Relaxed structures: TaW2ReSe8

A uniaxial stress strained TaW2ReSe8 along [001]. Positive strain is tensile. Indices refer to the conventional cell of the ordered crystal (Pmm2). The atoms and the rest of the lattice relaxed, so that the only stress is the imposed one.

TaW2ReSe8 (Pmm2), -1.6% uniaxial strain along [001], spin-polarized, relaxed in PBE+D3(BJ) (VASP):
{"group": "Pmm2", "cell": {"a": 3.344, "b": 12.467, "c": 5.639}, "sites": [["Re", "1d", 0.5, 0.5, 0.16], ["Se", "2g", 0, 0.1349, 0.6729], ["Se", "2g", 0, 0.3685, 0.3279], ["Se", "2h", 0.5, 0.1374, 0.1673], ["Se", "2h", 0.5, 0.364, 0.8316], ["Ta", "1a", 0, 0, 0.3317], ["W", "1b", 0, 0.5, 0.6718], ["W", "1c", 0.5, 0, 0.837]]}

TaW2ReSe8 (Pmm2), -0.8% uniaxial strain along [001], spin-polarized, relaxed in PBE+D3(BJ) (VASP):
{"group": "Pmm2", "cell": {"a": 3.337, "b": 12.459, "c": 5.685}, "sites": [["Re", "1d", 0.5, 0.5, 0.1592], ["Se", "2g", 0, 0.1347, 0.6719], ["Se", "2g", 0, 0.369, 0.3292], ["Se", "2h", 0.5, 0.1371, 0.166], ["Se", "2h", 0.5, 0.364, 0.8327], ["Ta", "1a", 0, 0, 0.3318], ["W", "1b", 0, 0.5, 0.6731], ["W", "1c", 0.5, 0, 0.8364]]}

TaW2ReSe8 (Pmm2), +0.8% uniaxial strain along [001], spin-polarized, relaxed in PBE+D3(BJ) (VASP):
{"group": "Pmm2", "cell": {"a": 3.322, "b": 12.445, "c": 5.776}, "sites": [["Re", "1d", 0.5, 0.5, 0.1574], ["Se", "2g", 0, 0.1343, 0.6697], ["Se", "2g", 0, 0.37, 0.3319], ["Se", "2h", 0.5, 0.1365, 0.1634], ["Se", "2h", 0.5, 0.3641, 0.8349], ["Ta", "1a", 0, 0, 0.3313], ["W", "1b", 0, 0.5, 0.6761], ["W", "1c", 0.5, 0, 0.8353]]}

TaW2ReSe8 (Pmm2), +1.6% uniaxial strain along [001], spin-polarized, relaxed in PBE+D3(BJ) (VASP):
{"group": "Pmm2", "cell": {"a": 3.315, "b": 12.439, "c": 5.822}, "sites": [["Re", "1d", 0.5, 0.5, 0.1566], ["Se", "2g", 0, 0.1341, 0.6686], ["Se", "2g", 0, 0.3705, 0.3333], ["Se", "2h", 0.5, 0.1363, 0.1621], ["Se", "2h", 0.5, 0.3642, 0.836], ["Ta", "1a", 0, 0, 0.3309], ["W", "1b", 0, 0.5, 0.6776], ["W", "1c", 0.5, 0, 0.8348]]}

TaW2ReSe8 (Pmm2), +1.6% uniaxial strain along [001], other dimensions held, spin-polarized, relaxed in PBE+D3(BJ) (VASP):
{"group": "Pmm2", "cell": {"a": 3.33, "b": 12.447, "c": 5.822}, "sites": [["Re", "1d", 0.5, 0.5, 0.1572], ["Se", "2g", 0, 0.1338, 0.6692], ["Se", "2g", 0, 0.3708, 0.3326], ["Se", "2h", 0.5, 0.136, 0.1626], ["Se", "2h", 0.5, 0.3647, 0.8356], ["Ta", "1a", 0, 0, 0.3311], ["W", "1b", 0, 0.5, 0.6767], ["W", "1c", 0.5, 0, 0.835]]}
